Computed properties of SrTeO4 (R-3m)

SrTeO4 was modelled from SrUO4 (R-3m) by replacing U by Te.

Method
Our DFT code relaxed the cell in r2SCAN, with our DFT code's soft PAW datasets, plane waves to 500 eV, Gaussian smearing of 0.02 eV. That geometry also served for G0W0@HSE06 (VASP). A copy was also relaxed with PBEsol (our DFT code).

Computing times, on virtual CPUs of a shared Intel Xeon server
Method | k-points | One run
r2SCAN (our DFT code) | 8×8×8 | 23 s on 1 CPU
PBEsol (our DFT code) | 8×8×8 | 12 s on 1 CPU
r2SCAN (our DFT code, second run) | 8×8×8 | 1.7 min on 1 CPU
B1WC (VASP) | 4×4×4 | not given
HSE06 (VASP) | 4×4×4 | not given
G0W0@HSE06 (VASP) | 4×4×4 | not given
QSGW (VASP) | 3×3×3 | not given
One run is the wall time to compute the 6-atom cell from scratch, at fixed geometry with those k-points, plus any analysis of its bands, orbitals and charges, which differs between methods.

A machine-learned potential finds that this structure, once disturbed, distorts and gains at least 118 meV per atom. The G0W0@HSE06 k-mesh misses a band edge, which was reached by a step of 0.13 eV along the r2SCAN bands. Spin-orbit coupling is left out of the properties listed below, though the crystal holds Te.

Structure
data_SrTeO4
_symmetry_space_group_name_H-M 'R-3m'
_symmetry_Int_Tables_number 166
_cell_length_a 3.798
_cell_length_b 3.798
_cell_length_c 18.295
_cell_angle_alpha 90
_cell_angle_beta 90
_cell_angle_gamma 120
loop_
_atom_site_label
_atom_site_fract_x
_atom_site_fract_y
_atom_site_fract_z
O1 0 0 0.1511
O2 0 0 0.3971
Sr1 0 0 0
Te1 0 0 0.5

Properties
Property | r2SCAN | G0W0@HSE06 | PBEsol
Band gap (eV) | 0.76 | 1.76 | 0.49
Formation energy (eV/atom) | −1.632 | n/a | −1.598
Volume per atom (Å³) | 12.70 | n/a | 12.67
Harmonic-mean electron mass (m_e) | 0.451 | n/a | 0.447

In r2SCAN the gap is indirect. QSGW tends to overestimate gaps. The self-consistent QSGW in the program VASP gives a band gap of 2.17 eV.

Stability
At 0 K, r2SCAN finds it unstable, with imaginary vibration at the zone centre (down to 93i cm⁻¹), though PBEsol in the program VASP finds no imaginary vibration at the zone centre.